Crystal record: GeMo3C3Sn (P3m1)

This crystal was derived from GeSi3C3Sn (P3m1; itself made from SiC by substitution) by replacing Si by Nb, then replacing Nb by Mo.

Structure relaxed by rVV10 in our DFT code.

Computing times, on virtual CPUs of a shared Intel Xeon (Granite Rapids) server
Method | k-points | One run
rVV10 (our DFT code) | 12×12×3 | 97 s on 1 CPU
r2SCAN (VASP) | 12×12×3 | not given
One run is the wall time to compute the 8-atom cell from scratch, at fixed geometry with those k-points, plus any analysis of its bands, orbitals and charges, which differs between methods.

A machine-learned potential finds that this structure, once disturbed, distorts and gains at least 42 meV per atom. The density of states is a broadened average over interpolated bands, and can be 20% or more from the value at the Fermi level itself. The formation energy's elemental references include diamond-cubic C. The geometry comes from the rVV10 functional, which tends to make lattice constants too large, by up to about 3%.

data_GeMo3C3Sn
_symmetry_space_group_name_H-M 'P3m1'
_symmetry_Int_Tables_number 156
_cell_length_a 3.503
_cell_length_b 3.503
_cell_length_c 12.758
_cell_angle_alpha 90
_cell_angle_beta 90
_cell_angle_gamma 120
loop_
_atom_site_label
_atom_site_fract_x
_atom_site_fract_y
_atom_site_fract_z
C1 0.6667 0.3333 0.648
C2 0.3333 0.6667 0.2793
C3 0 0 0.4686
Mo1 0.3333 0.6667 0.4478
Mo2 0 0 0.6338
Mo3 0 0 0.2911
Ge1 0 0 0.0789
Sn1 0.6667 0.3333 0.9045

Method | Formation energy (eV/atom) | Volume per atom (Å³) | Density of states at E_F (states/eV per atom)
rVV10 | 0.346 | 16.94 | 0.45

It has no band gap in rVV10, and the states at the Fermi level are mainly Mo d.

In rVV10 it is unstable against its elements.